Li2SrTa2Se7 (I4/mmm)

This crystal was built from Li2SrTa2S7 (I4/mmm; itself made from Li2SrNb2O7 by substitution) by replacing S by Se.

The DFT code relaxed the cell in PBE, with the DFT code's soft PAW datasets, plane waves to 420 eV, Gaussian smearing of 0.1 eV. A copy was also relaxed with the machine-learned potential MACE-MPA-0 and r2SCAN.

Computing times, on virtual CPUs of a shared Intel Xeon (Granite Rapids) server
Method | k-points | One run
PBE | 6×6×6 | 37 s on 1 CPU
r2SCAN | 6×6×6 | 81 s on 1 CPU
MACE-MPA-0 | n/a | under 1 s on 1 CPU
One run is the wall time to compute the 12-atom cell from scratch, at fixed geometry with those k-points, plus any analysis of its bands, orbitals and charges, which differs between methods.

A machine-learned potential finds that this structure, once disturbed, distorts and gains at least 76 meV per atom. The density of states is a broadened average over interpolated bands, and can be 20% or more from the value at the Fermi level itself.

Property | PBE | MACE-MPA-0 | r2SCAN
Formation energy (eV/atom) | −0.892 | −0.921 | −1.061
Volume per atom (Å³) | 23.80 | 23.38 | 23.33
Density of states within 0.4 eV of E_F (states/eV per atom) | 0.26 | n/a | 0.19

It has no band gap in PBE, and the states at the Fermi level are mainly Se p and Ta d.

At 0 K, PBE finds a vibration that is very soft or unstable.

The crystal is tetragonal (I4/mmm). Its primitive cell in extended XYZ format, in Å:
12
Lattice="0 -5.1533 0 -5.1533 0 0 2.5766 -2.5766 -10.7526" pbc="T T T"
Li -2.577 -5.153 -5.376
Li 0 -2.577 -5.376
Se -2.577 -5.153 -8.358
Se 0 -2.577 -8.358
Se 0 -5.153 -5.673
Se -2.577 -5.153 -2.395
Se -2.577 -2.577 -5.08
Se -2.577 -2.577 0
Se 0 -2.577 -2.395
Sr 0 0 0
Ta -2.577 -2.577 -2.62
Ta 0 -5.153 -8.133